Ca4AsPO (I4mm)

Ca4AsPO was built from Ca4P2O (I4/mmm) by making a 1 + 1 superlattice of P and As (001) planes (on the ordered crystal's own axes).

How was it computed?
VASP relaxed the cell in PBEsol, with PBE PAW potentials (O, P, Ca_sv, As), a 520 eV cutoff, Gaussian smearing of 0.02 eV. That geometry also served for the hybrid PBE0@PBE (GPAW) and r2SCAN (GPAW). A copy was also relaxed with the machine-learned potential MACE-MPA-0.

Computing times, on virtual CPUs of a shared server
Method | k-points | One run
PBEsol (VASP) | 6×6×6 | not given
r2SCAN (GPAW) | 6×6×6 | 29 min on 8 CPUs
PBE0@PBE (GPAW) | 3×3×3 | 5.9 min on 2 CPUs
MACE-MPA-0 | n/a | under 1 s on 1 CPU
One run is the wall time to compute the 7-atom cell from scratch, at fixed geometry with those k-points, plus any analysis of its bands, orbitals and charges, which differs between methods.

The formation energy's elemental references include orthorhombic P.

Where are the atoms?
data_Ca4AsPO
_symmetry_space_group_name_H-M 'I4mm'
_symmetry_Int_Tables_number 107
_cell_length_a 4.481
_cell_length_b 4.481
_cell_length_c 15.137
_cell_angle_alpha 90
_cell_angle_beta 90
_cell_angle_gamma 90
loop_
_atom_site_label
_atom_site_fract_x
_atom_site_fract_y
_atom_site_fract_z
O1 0 0 0.006
As1 0 0 0.3624
P1 0 0 0.6352
Ca1 0 0 0.1695
Ca2 0 0 0.8237
Ca3 0 0.5 0.0016

What is known of its stability?
At 0 K, MACE-MPA-0 finds a vibration that is very soft or unstable.

What does the calculation predict?
Property | Method and value
Band gap (eV) | PBEsol gives 1.15, PBE0@PBE gives 2.83, r2SCAN gives 1.62
Formation energy (eV/atom) | PBEsol gives −1.745, MACE-MPA-0 gives −1.732
Volume per atom (Å³) | PBEsol gives 21.71, MACE-MPA-0 gives 22.80
Bulk modulus (GPa) | MACE-MPA-0 gives 57
Harmonic-mean electron mass (m_e) | PBEsol gives 0.270
Harmonic-mean hole mass (m_e) | PBEsol gives 0.37

In PBEsol the gap is indirect; the valence edge is mainly As p and P p; the conduction edge is mainly Ca d.